Relaxed structures: HfMoSi

One point defect at a time was put into HfMoSi: Si vacancy; Mo vacancy; C interstitial. The perfect cell has 24 atoms. Its lattice was held, and the atoms relaxed.

A neutral Si vacancy in HfMoSi (Pnma), 24-atom cell, relaxed in r2SCAN (VASP):
23
Lattice="0 -6.9634 0 6.9322 -3.4817 0 0 3.4817 8.1723" pbc="T T T"
Mo 4.406 -6.093 0.532
Mo 4.381 -2.611 0.521
Si 1.769 -6.093 1.133
Si 1.788 -2.611 1.144
Hf 6.608 -7.818 1.369
Hf 6.608 -4.367 1.369
Hf 3.194 -4.389 2.729
Hf 3.194 -0.833 2.729
Si 5.24 -2.611 2.956
Mo 0.877 -2.611 3.588
Mo 0.905 0.87 3.591
Mo 6.001 -7.776 4.549
Mo 6.001 -4.409 4.549
Si 1.694 -4.345 5.202
Si 1.694 -0.877 5.202
Hf 3.8 -2.611 5.434
Hf 3.777 -6.093 5.482
Hf 0.292 -2.611 6.807
Hf 0.313 0.87 6.784
Si 5.16 -4.348 7.051
Si 5.16 -0.875 7.051
Mo 2.541 -4.343 7.666
Mo 2.541 -0.88 7.666

A neutral Si vacancy in HfMoSi (Pnma), 24-atom cell, relaxed in PBEsol (VASP):
23
Lattice="0 -6.9109 0 6.9023 -3.4554 0 0 3.4554 8.1361" pbc="T T T"
Mo 4.383 -6.047 0.531
Mo 4.359 -2.592 0.522
Si 1.753 -6.047 1.131
Si 1.779 -2.592 1.143
Hf 6.57 -7.753 1.365
Hf 6.57 -4.341 1.365
Hf 3.184 -4.359 2.717
Hf 3.184 -0.824 2.717
Si 5.217 -2.592 2.943
Mo 0.869 -2.592 3.57
Mo 0.894 0.864 3.573
Mo 5.977 -7.708 4.529
Mo 5.977 -4.386 4.529
Si 1.69 -4.313 5.181
Si 1.69 -0.87 5.181
Hf 3.788 -2.592 5.404
Hf 3.764 -6.047 5.452
Hf 0.296 -2.592 6.781
Hf 0.314 0.864 6.756
Si 5.14 -4.315 7.015
Si 5.14 -0.868 7.015
Mo 2.535 -4.31 7.631
Mo 2.535 -0.873 7.631

A neutral Mo vacancy in HfMoSi (Pnma), 24-atom cell, relaxed in r2SCAN (VASP):
23
Lattice="0 -6.9634 0 6.9322 -3.4817 0 0 3.4817 8.1723" pbc="T T T"
Mo 4.358 -2.611 0.487
Si 1.759 -6.093 1.069
Si 1.74 -2.611 1.083
Hf 6.604 -7.836 1.359
Hf 6.604 -4.35 1.359
Hf 3.149 -4.345 2.693
Hf 3.149 -0.877 2.693
Si 5.234 -6.093 2.986
Si 5.237 -2.611 2.955
Mo 0.934 0.87 3.545
Mo 0.921 -2.611 3.568
Mo 6.014 -7.835 4.613
Mo 6.014 -4.351 4.613
Si 1.694 -4.353 5.205
Si 1.694 -0.869 5.205
Hf 3.751 -2.611 5.435
Hf 3.831 -6.093 5.479
Hf 0.248 -2.611 6.804
Hf 0.386 0.87 6.797
Si 5.145 -4.238 7.133
Si 5.145 -0.985 7.133
Mo 2.593 -4.344 7.67
Mo 2.593 -0.878 7.67

A neutral Mo vacancy in HfMoSi (Pnma), 24-atom cell, relaxed in PBEsol (VASP):
23
Lattice="0 -6.9109 0 6.9023 -3.4554 0 0 3.4554 8.1361" pbc="T T T"
Mo 4.338 -2.592 0.485
Si 1.753 -6.047 1.071
Si 1.733 -2.592 1.079
Hf 6.576 -7.778 1.353
Hf 6.576 -4.316 1.353
Hf 3.134 -4.314 2.682
Hf 3.134 -0.869 2.682
Si 5.213 -2.592 2.939
Si 5.208 -6.047 2.966
Mo 0.911 -2.592 3.548
Mo 0.924 0.864 3.527
Mo 5.99 -7.776 4.596
Mo 5.99 -4.318 4.596
Si 1.688 -4.32 5.184
Si 1.688 -0.863 5.184
Hf 3.735 -2.592 5.402
Hf 3.817 -6.047 5.456
Hf 0.244 -2.592 6.776
Hf 0.39 0.864 6.765
Si 5.122 -4.189 7.107
Si 5.122 -0.994 7.107
Mo 2.585 -4.308 7.633
Mo 2.585 -0.876 7.633

A neutral C interstitial in HfMoSi (Pnma), 24-atom cell, relaxed in r2SCAN (VASP):
25
Lattice="0 -6.9634 0 6.9322 -3.4817 0 0 3.4817 8.1723" pbc="T T T"
Mo 4.409 -2.681 0.449
Mo 4.387 -6.163 0.533
Si 1.775 -6.163 1.078
Si 1.802 -2.681 1.138
Hf 6.637 -7.886 1.368
Hf 6.637 -4.439 1.368
Hf 3.177 -4.452 2.716
Hf 3.177 -0.91 2.716
Si 5.194 -2.681 2.827
Si 5.256 -6.163 2.993
Mo 0.94 0.801 3.536
Mo 0.941 -2.681 3.585
Mo 5.98 -4.222 4.594
Mo 5.98 -1.14 4.594
C 6.024 -6.163 4.847
Si 1.704 -4.461 5.192
Si 1.704 -0.901 5.192
Hf 3.783 -6.163 5.429
Hf 3.708 -2.681 5.455
Hf 0.289 -2.681 6.766
Hf 0.332 0.801 6.835
Si 5.146 -4.358 7.076
Si 5.146 -1.004 7.076
Mo 2.532 -4.433 7.652
Mo 2.532 -0.929 7.652

A neutral C interstitial in HfMoSi (Pnma), 24-atom cell, relaxed in PBEsol (VASP):
25
Lattice="0 -6.9109 0 6.9023 -3.4554 0 0 3.4554 8.1361" pbc="T T T"
Mo 4.385 -2.661 0.449
Mo 4.363 -6.116 0.533
Si 1.765 -6.116 1.073
Si 1.794 -2.661 1.139
Hf 6.608 -7.827 1.359
Hf 6.608 -4.405 1.359
Hf 3.16 -4.419 2.704
Hf 3.16 -0.903 2.704
Si 5.169 -2.661 2.812
Si 5.23 -6.116 2.975
Mo 0.939 0.795 3.513
Mo 0.926 -2.661 3.575
Mo 5.961 -4.181 4.578
Mo 5.961 -1.14 4.578
C 6.005 -6.116 4.824
Si 1.696 -4.43 5.174
Si 1.696 -0.891 5.174
Hf 3.776 -6.116 5.405
Hf 3.689 -2.661 5.429
Hf 0.286 -2.661 6.74
Hf 0.332 0.795 6.812
Si 5.126 -4.326 7.037
Si 5.126 -0.995 7.037
Mo 2.527 -4.4 7.615
Mo 2.527 -0.921 7.615
